Relaxed structures: Al4N3P

In Al4N3P, one P atom in 4 was replaced by S or Ge. All runs used one cell of 32 atoms, in which the atoms and the lattice relaxed.

S substituting for P in Al4N3P (P3m1), 1 in 4, relaxed in PBEsol:
{"group": "P3m1", "cell": {"a": 6.52, "c": 10.836}, "sites": [["Al", "1a", 0, 0, 0.0153], ["Al", "1a", 0, 0, 0.4595], ["Al", "1c", "2/3", "1/3", 0.2379], ["Al", "1c", "2/3", "1/3", 0.7935], ["Al", "3d", 0.0003, 0.5002, 0.0146], ["Al", "3d", 0.1669, 0.3338, 0.2394], ["Al", "3d", 0.1715, 0.343, 0.7895], ["Al", "3d", 0.5008, 0.0016, 0.4632], ["N", "1a", 0, 0, 0.191], ["N", "1c", "2/3", "1/3", 0.4132], ["N", "1c", "2/3", "1/3", 0.9686], ["N", "3d", 0.0012, 0.5006, 0.1902], ["N", "3d", 0.1658, 0.3316, 0.9648], ["N", "3d", 0.1661, 0.3322, 0.4159], ["P", "3d", 0.5027, 0.0054, 0.681], ["S", "1a", 0, 0, 0.6849]]}

Ge substituting for P in Al4N3P (P3m1), 1 in 4, relaxed in PBEsol:
{"group": "P3m1", "cell": {"a": 6.457, "c": 11.049}, "sites": [["Al", "1a", 0, 0, 0.0167], ["Al", "1a", 0, 0, 0.4551], ["Al", "1c", "2/3", "1/3", 0.2404], ["Al", "1c", "2/3", "1/3", 0.7907], ["Al", "3d", 0.0005, 0.5003, 0.4616], ["Al", "3d", 0.1672, 0.3343, 0.2383], ["Al", "3d", 0.172, 0.3441, 0.7984], ["Al", "3d", 0.5005, 0.001, 0.0176], ["Ge", "1a", 0, 0, 0.6742], ["N", "1a", 0, 0, 0.19], ["N", "1c", "2/3", "1/3", 0.4131], ["N", "1c", "2/3", "1/3", 0.9641], ["N", "3d", 0.1672, 0.3345, 0.9701], ["N", "3d", 0.1679, 0.3357, 0.4106], ["N", "3d", 0.5008, 0.0015, 0.1893], ["P", "3d", 0.0001, 0.5001, 0.6793]]}
